Relaxed structures: HfScN2

In HfScN2, every Sc atom was replaced by Ti, Zr or Ta. Each began in the structure of HfScN2, and the atoms and the lattice relaxed within its symmetry.

HfScN2 (P4/nmm), relaxed in PBE:
{"group": "P4/nmm", "origin": 2, "cell": {"a": 3.2, "c": 9.058}, "sites": [["Hf", "2c", 0.25, 0.25, 0.1312], ["N", "2c", 0.25, 0.25, 0.3733], ["N", "2c", 0.25, 0.25, 0.8746], ["Sc", "2c", 0.25, 0.25, 0.6202]]}

HfZrN2 (P4/nmm), relaxed in PBE:
{"group": "P4/nmm", "origin": 2, "cell": {"a": 3.231, "c": 9.154}, "sites": [["Hf", "2c", 0.25, 0.25, 0.1263], ["N", "2c", 0.25, 0.25, 0.3721], ["N", "2c", 0.25, 0.25, 0.8777], ["Zr", "2c", 0.25, 0.25, 0.6235]]}

HfTaN2 (P4/nmm), unstable to distortion according to a learned potential, relaxed in PBE:
{"group": "P4/nmm", "origin": 2, "cell": {"a": 3.166, "c": 8.985}, "sites": [["Hf", "2c", 0.25, 0.25, 0.1277], ["N", "2c", 0.25, 0.25, 0.3736], ["N", "2c", 0.25, 0.25, 0.8714], ["Ta", "2c", 0.25, 0.25, 0.6174]]}

HfTiN2 (P4/nmm), held on the lattice of HfScN2, relaxed in PBE:
{"group": "P4/nmm", "origin": 2, "cell": {"a": 3.2, "c": 9.058}, "sites": [["Hf", "2c", 0.25, 0.25, 0.1402], ["N", "2c", 0.25, 0.25, 0.3796], ["N", "2c", 0.25, 0.25, 0.8724], ["Ti", "2c", 0.25, 0.25, 0.6096]]}
